Cubic BaHfIrAl from first principles

This crystal was built from MgHfIrAl (F-43m) by replacing Mg by Ba.

Structure relaxed by r2SCAN in the program VASP. Relaxed separately: the hybrid HSE06 (VASP), PBEsol (Quantum ESPRESSO) and the machine-learned potential PET-MAD-S 1.6.

Computing times, on virtual CPUs of a shared Intel Xeon server
Method | k-points | One run
r2SCAN (VASP) | 8×8×8 | not given
r2SCAN (GPAW) | 8×8×8 | 89 s on 2 CPUs
PBEsol (Quantum ESPRESSO) | 8×8×8 | not given
OFR2 (VASP) | 8×8×8 | not given
SCAN (VASP) | 8×8×8 | not given
HSE06 (VASP) | 4×4×4 | not given
HSE03 (VASP) | 4×4×4 | not given
PET-MAD-S 1.6 | n/a | under 1 s on 1 CPU
One run is the wall time to compute the 4-atom cell from scratch, at fixed geometry with those k-points, plus any analysis of its bands, orbitals and charges, which differs between methods. Semilocal runs correct the energies, forces and stresses of HSE06 (VASP) and HSE03 (VASP) for a coarse k-mesh, and a single run's time leaves them out.

A machine-learned potential finds that this structure, once disturbed, distorts and gains at least 431 meV per atom. Spin-orbit coupling is left out of the properties listed below, though the crystal holds Ir. The HSE06 k-mesh is coarse, which can put its gap about 0.05 eV off.

The crystal is cubic (F-43m). Its primitive cell in POSCAR format:
BaHfIrAl
1.0
0 3.44 3.44
3.44 0 3.44
3.44 3.44 0
Ba Al Hf Ir
1 1 1 1
Direct
0 0 0
0.25 0.25 0.25
0.75 0.75 0.75
0.5 0.5 0.5

Property | Method and value
Band gap (eV) | r2SCAN gives 0.24, HSE06 gives 0.51, PBEsol gives 0.08
Formation energy (eV/atom) | r2SCAN gives 0.057, HSE06 gives 0.016, PBEsol gives 0.070, PET-MAD-S 1.6 gives 0.088
Volume per atom (Å³) | r2SCAN gives 20.35, HSE06 gives 20.17, PBEsol gives 20.07, PET-MAD-S 1.6 gives 20.27
Harmonic-mean electron mass (m_e) | HSE06 gives 0.232
Harmonic-mean hole mass (m_e) | HSE06 gives 0.18
Highest TO phonon at Γ (cm⁻¹) | r2SCAN gives 235, PBEsol gives 237, PET-MAD-S 1.6 gives 236

In GPAW, r2SCAN gives a band gap of 0.33 eV and a formation energy of 0.115 eV/atom.

At 0 K, r2SCAN finds no imaginary vibration at the zone centre, though PET-MAD-S 1.6 finds it unstable against strain. In r2SCAN it is unstable against its elements.